Relaxed structures: Ga2AlInSe2S2

In Ga2AlInSe2S2, a fraction x of the Se atoms was replaced by Te. Every composition used one cell of 16 atoms with 4 of these sites, and the atoms and the lattice relaxed.

Ga2AlInSe2S2 (Cm), relaxed in rev-vdW-DF2 (VASP):
{"group": "Cm", "cell": {"a": 6.53, "b": 3.774, "c": 15.918, "beta": 90.05}, "sites": [["Al", "2a", 0.5, 0.5, 0.3497], ["Ga", "2a", 0.0002, 0, 0.017], ["Ga", "2a", 0.4999, 0.5, 0.5059], ["In", "2a", 0.5, 0.5, 0.8518], ["S", "2a", 0.3333, 0, 0.2895], ["S", "2a", 0.3333, 0, 0.7728], ["Se", "2a", 0.1666, 0.5, 0.5807], ["Se", "2a", 0.1669, 0.5, 0.092]]}

Ga2AlInTe2S2 (Cm), relaxed in rev-vdW-DF2 (VASP):
{"group": "Cm", "cell": {"a": 6.831, "b": 3.951, "c": 16.225, "beta": 90.08}, "sites": [["Al", "2a", 0.4999, 0.5, 0.3485], ["Ga", "2a", 0.0001, 0, 0.0108], ["Ga", "2a", 0.4998, 0.5, 0.5009], ["In", "2a", 0.0002, 0, 0.8489], ["S", "2a", 0.3331, 0, 0.2953], ["S", "2a", 0.3335, 0, 0.7773], ["Te", "2a", 0.1666, 0.5, 0.5837], ["Te", "2a", 0.1668, 0.5, 0.094]]}
